Relaxed structures: PtSi

In PtSi, every Pt atom was replaced by Ti, Ni, Pd or Hf. Each began in the structure of PtSi, and the atoms and the lattice relaxed within its symmetry.

TiSi (Cmcm), relaxed in PBE (VASP):
{"group": "Cmcm", "cell": {"a": 3.472, "b": 6.014, "c": 6.505}, "sites": [["Si", "4c", 0, 0.1667, 0.25], ["Ti", "4b", 0, 0.5, 0]]}

NiSi (Pnma), held on the lattice of PtSi, relaxed in PBE (VASP):
{"group": "Pnma", "cell": {"a": 5.654, "b": 3.629, "c": 5.993}, "sites": [["Ni", "4c", 0.0059, 0.75, 0.1999], ["Si", "4c", 0.1876, 0.25, 0.4206]]}
